Relaxed structures: Al4PAs3

Biaxial strain was applied to Al4PAs3 in the (001) plane. Positive strain is tensile. Indices refer to the conventional cell of the ordered crystal (Cm). On the hexagonal axes of the simpler crystal in which P and As aren't told apart, (001) is of the type {10-11}. The atoms and the rest of the lattice relaxed, so that the only stress is the imposed one.

Al4PAs3 (Cm), -0.75% biaxial strain in the (001) plane, relaxed in PBEsol (VASP):
{"group": "Cm", "cell": {"a": 14.638, "b": 3.942, "c": 6.893, "beta": 117.37}, "sites": [["Al", "2a", 0.2496, 0, 0.9171], ["Al", "2a", 0.254, 0.5, 0.4192], ["Al", "2a", 0.4962, 0, 0.8227], ["Al", "2a", 0.4995, 0.5, 0.3382], ["As", "2a", 0.185, 0.5, 0.0209], ["As", "2a", 0.1886, 0, 0.5233], ["As", "2a", 0.4375, 0, 0.104], ["P", "2a", 0.4375, 0.5, 0.6026]]}

Al4PAs3 (Cm), -1.5% biaxial strain in the (001) plane, relaxed in PBEsol (VASP):
{"group": "Cm", "cell": {"a": 14.527, "b": 3.912, "c": 6.91, "beta": 116.96}, "sites": [["Al", "2a", 0.0005, 0, 0.6626], ["Al", "2a", 0.0039, 0.5, 0.1782], ["Al", "2a", 0.2461, 0, 0.5812], ["Al", "2a", 0.2504, 0.5, 0.0831], ["As", "2a", 0.0624, 0.5, 0.8968], ["As", "2a", 0.3114, 0.5, 0.4747], ["As", "2a", 0.315, 0, 0.9772], ["P", "2a", 0.0624, 0, 0.3982]]}

Al4PAs3 (Cm), -2.25% biaxial strain in the (001) plane, relaxed in PBEsol (VASP):
{"group": "Cm", "cell": {"a": 14.417, "b": 3.882, "c": 6.927, "beta": 116.55}, "sites": [["Al", "2a", 0.2496, 0, 0.9167], ["Al", "2a", 0.2539, 0.5, 0.4184], ["Al", "2a", 0.4961, 0, 0.821], ["Al", "2a", 0.4995, 0.5, 0.3366], ["As", "2a", 0.1848, 0.5, 0.0247], ["As", "2a", 0.1887, 0, 0.5274], ["As", "2a", 0.4377, 0, 0.1024], ["P", "2a", 0.4377, 0.5, 0.6009]]}

Al4PAs3 (Cm), -2.25% biaxial strain in the (001) plane, other dimensions held, relaxed in PBEsol (VASP):
{"group": "Cm", "cell": {"a": 14.416, "b": 3.882, "c": 6.842, "beta": 117.25}, "sites": [["Al", "2a", 0.2496, 0, 0.9174], ["Al", "2a", 0.2539, 0.5, 0.419], ["Al", "2a", 0.4959, 0, 0.8216], ["Al", "2a", 0.4996, 0.5, 0.3375], ["As", "2a", 0.1848, 0.5, 0.0226], ["As", "2a", 0.1888, 0, 0.5252], ["As", "2a", 0.4377, 0, 0.1031], ["P", "2a", 0.4377, 0.5, 0.6017]]}
